Relaxed structures: Mg2Pt3Si

In Mg2Pt3Si, a fraction x of the Mg atoms was replaced by Cd. Every composition used one cell of 12 atoms with 4 of these sites, and the atoms and the lattice relaxed.

Mg3CdPt6Si2 (R3m), relaxed in PBEsol (GPAW):
{"group": "R3m", "cell": {"a": 5.425, "c": 22.645}, "sites": [["Cd", "3a", 0, 0, 0.8111], ["Mg", "3a", 0, 0, 0.1866], ["Mg", "3a", 0, 0, 0.3127], ["Mg", "3a", 0, 0, 0.6875], ["Pt", "9b", 0.0007, 0.5003, 0.2508], ["Pt", "9b", 0.1671, 0.3341, 0.0831], ["Si", "3a", 0, 0, 0.0001], ["Si", "3a", 0, 0, 0.5005]]}

MgCdPt3Si (R3m), relaxed in PBEsol (GPAW):
{"group": "R3m", "cell": {"a": 5.441, "c": 11.32}, "sites": [["Cd", "3a", 0, 0, 0.6216], ["Mg", "3a", 0, 0, 0.3742], ["Pt", "9b", 0.0001, 0.5, 0.501], ["Si", "3a", 0, 0, 0.0011]]}

MgCd3Pt6Si2 (R3m), relaxed in PBEsol (GPAW):
{"group": "R3m", "cell": {"a": 5.462, "c": 22.647}, "sites": [["Cd", "3a", 0, 0, 0.1887], ["Cd", "3a", 0, 0, 0.3112], ["Cd", "3a", 0, 0, 0.6893], ["Mg", "3a", 0, 0, 0.813], ["Pt", "9b", 0.0005, 0.5002, 0.7501], ["Pt", "9b", 0.1669, 0.3338, 0.5827], ["Si", "3a", 0, 0, 0.4996], ["Si", "3a", 0, 0, 0.9998]]}

Cd2Pt3Si (R-3m), relaxed in PBEsol (GPAW):
{"group": "R-3m", "cell": {"a": 5.483, "c": 11.317}, "sites": [["Cd", "6c", 0, 0, 0.3775], ["Pt", "9d", 0, 0.5, 0.5], ["Si", "3a", 0, 0, 0]]}
